Relaxed structures: InTe2

In InTe2, every Te atom was replaced by S or Se. Each began in the structure of InTe2, and the atoms and the lattice relaxed within its symmetry.

InTe2 (P-3m1), relaxed in PBEsol (our DFT code):
{"group": "P-3m1", "cell": {"a": 4.328, "c": 5.432}, "sites": [["In", "1a", 0, 0, 0], ["Te", "2d", "1/3", "2/3", 0.3012]]}

InTe2 (P-3m1), relaxed in LDA (Quantum ESPRESSO):
{"group": "P-3m1", "cell": {"a": 4.286, "c": 5.388}, "sites": [["In", "1a", 0, 0, 0], ["Te", "2d", "1/3", "2/3", 0.302]]}

InTe2 (P-3m1), relaxed in MS-B86bl (VASP):
{"group": "P-3m1", "cell": {"a": 4.363, "c": 5.466}, "sites": [["In", "1a", 0, 0, 0], ["Te", "2d", "1/3", "2/3", 0.3011]]}

InTe2 (P-3m1), relaxed in r2SCAN (GPAW):
{"group": "P-3m1", "cell": {"a": 4.345, "c": 5.578}, "sites": [["In", "1a", 0, 0, 0], ["Te", "2d", "1/3", "2/3", 0.2934]]}

InTe2 (P-3m1), relaxed in HISS (our DFT code):
{"group": "P-3m1", "cell": {"a": 4.312, "c": 5.552}, "sites": [["In", "1a", 0, 0, 0], ["Te", "2d", "1/3", "2/3", 0.2914]]}

InTe2 (P-3m1), relaxed in HSE06 (our DFT code):
{"group": "P-3m1", "cell": {"a": 4.329, "c": 5.554}, "sites": [["In", "1a", 0, 0, 0], ["Te", "2d", "1/3", "2/3", 0.2942]]}

InTe2 (P-3m1), relaxed in rev-vdW-DF2 (CP2K):
{"group": "P-3m1", "cell": {"a": 4.404, "c": 5.609}, "sites": [["In", "1a", 0, 0, 0], ["Te", "2d", "1/3", "2/3", 0.2968]]}

InS2 (P-3m1), unstable to distortion according to a learned potential, relaxed in PBEsol (our DFT code):
{"group": "P-3m1", "cell": {"a": 3.813, "c": 4.805}, "sites": [["In", "1a", 0, 0, 0], ["S", "2d", "1/3", "2/3", 0.2939]]}

InS2 (P-3m1), unstable to distortion according to a learned potential, relaxed in r2SCAN (GPAW):
{"group": "P-3m1", "cell": {"a": 3.843, "c": 4.948}, "sites": [["In", "1a", 0, 0, 0], ["S", "2d", "1/3", "2/3", 0.2823]]}

InS2 (P-3m1), unstable to distortion according to a learned potential, relaxed in HISS (our DFT code):
{"group": "P-3m1", "cell": {"a": 3.816, "c": 4.89}, "sites": [["In", "1a", 0, 0, 0], ["S", "2d", "1/3", "2/3", 0.2821]]}

InS2 (P-3m1), unstable to distortion according to a learned potential, relaxed in HSE06 (our DFT code):
{"group": "P-3m1", "cell": {"a": 3.837, "c": 4.901}, "sites": [["In", "1a", 0, 0, 0], ["S", "2d", "1/3", "2/3", 0.284]]}

InS2 (P-3m1), unstable to distortion according to a learned potential, relaxed in rev-vdW-DF2 (CP2K):
{"group": "P-3m1", "cell": {"a": 3.872, "c": 4.895}, "sites": [["In", "1a", 0, 0, 0], ["S", "2d", "1/3", "2/3", 0.2907]]}

InSe2 (P-3m1), unstable to distortion according to a learned potential, relaxed in PBEsol (our DFT code):
{"group": "P-3m1", "cell": {"a": 3.997, "c": 5.051}, "sites": [["In", "1a", 0, 0, 0], ["Se", "2d", "1/3", "2/3", 0.2982]]}

InSe2 (P-3m1), unstable to distortion according to a learned potential, relaxed in LDA (Quantum ESPRESSO):
{"group": "P-3m1", "cell": {"a": 3.96, "c": 4.999}, "sites": [["In", "1a", 0, 0, 0], ["Se", "2d", "1/3", "2/3", 0.2996]]}

InSe2 (P-3m1), unstable to distortion according to a learned potential, relaxed in MS-B86bl (VASP):
{"group": "P-3m1", "cell": {"a": 4.038, "c": 5.189}, "sites": [["In", "1a", 0, 0, 0], ["Se", "2d", "1/3", "2/3", 0.2893]]}

InSe2 (P-3m1), unstable to distortion according to a learned potential, relaxed in r2SCAN (GPAW):
{"group": "P-3m1", "cell": {"a": 4.015, "c": 5.219}, "sites": [["In", "1a", 0, 0, 0], ["Se", "2d", "1/3", "2/3", 0.2861]]}

InSe2 (P-3m1), unstable to distortion according to a learned potential, relaxed in HISS (our DFT code):
{"group": "P-3m1", "cell": {"a": 3.995, "c": 5.141}, "sites": [["In", "1a", 0, 0, 0], ["Se", "2d", "1/3", "2/3", 0.2864]]}

InSe2 (P-3m1), unstable to distortion according to a learned potential, relaxed in HSE06 (our DFT code):
{"group": "P-3m1", "cell": {"a": 4.014, "c": 5.148}, "sites": [["In", "1a", 0, 0, 0], ["Se", "2d", "1/3", "2/3", 0.2891]]}

InSe2 (P-3m1), unstable to distortion according to a learned potential, relaxed in rev-vdW-DF2 (CP2K):
{"group": "P-3m1", "cell": {"a": 4.062, "c": 5.18}, "sites": [["In", "1a", 0, 0, 0], ["Se", "2d", "1/3", "2/3", 0.2953]]}
